Relaxed structures: HfZrO4

Hydrostatic pressure was applied to HfZrO4. The atoms and the lattice relaxed at each pressure.

HfZrO4 (P-4m2), at 2 GPa, relaxed in PBE (VASP):
{"group": "P-4m2", "cell": {"a": 3.595, "c": 5.223}, "sites": [["Hf", "1a", 0, 0, 0], ["O", "2g", 0, 0.5, 0.3011], ["O", "2g", 0, 0.5, 0.8051], ["Zr", "1c", 0.5, 0.5, 0.5]]}

HfZrO4 (P-4m2), at 4 GPa, relaxed in PBE (VASP):
{"group": "P-4m2", "cell": {"a": 3.586, "c": 5.195}, "sites": [["Hf", "1a", 0, 0, 0], ["O", "2g", 0, 0.5, 0.2986], ["O", "2g", 0, 0.5, 0.8026], ["Zr", "1c", 0.5, 0.5, 0.5]]}
